Relaxed structures: GeSi6C6Sn

In GeSi6C6Sn, every Si atom was replaced by Zr or Pb. Each began in the structure of GeSi6C6Sn, and the atoms and the lattice relaxed within its symmetry.

GeZr6C6Sn (R3m), unstable to distortion according to a learned potential, relaxed in PBEsol (VASP):
{"group": "R3m", "cell": {"a": 3.524, "c": 67.322}, "sites": [["C", "3a", 0, 0, 0.2874], ["C", "3a", 0, 0, 0.4189], ["C", "3a", 0, 0, 0.5766], ["C", "3a", 0, 0, 0.7083], ["C", "3a", 0, 0, 0.8659], ["C", "3a", 0, 0, 0.9982], ["Ge", "3a", 0, 0, 0.137], ["Sn", "3a", 0, 0, 0.386], ["Zr", "3a", 0, 0, 0.0964], ["Zr", "3a", 0, 0, 0.2548], ["Zr", "3a", 0, 0, 0.5443], ["Zr", "3a", 0, 0, 0.6754], ["Zr", "3a", 0, 0, 0.8354], ["Zr", "3a", 0, 0, 0.9654]]}
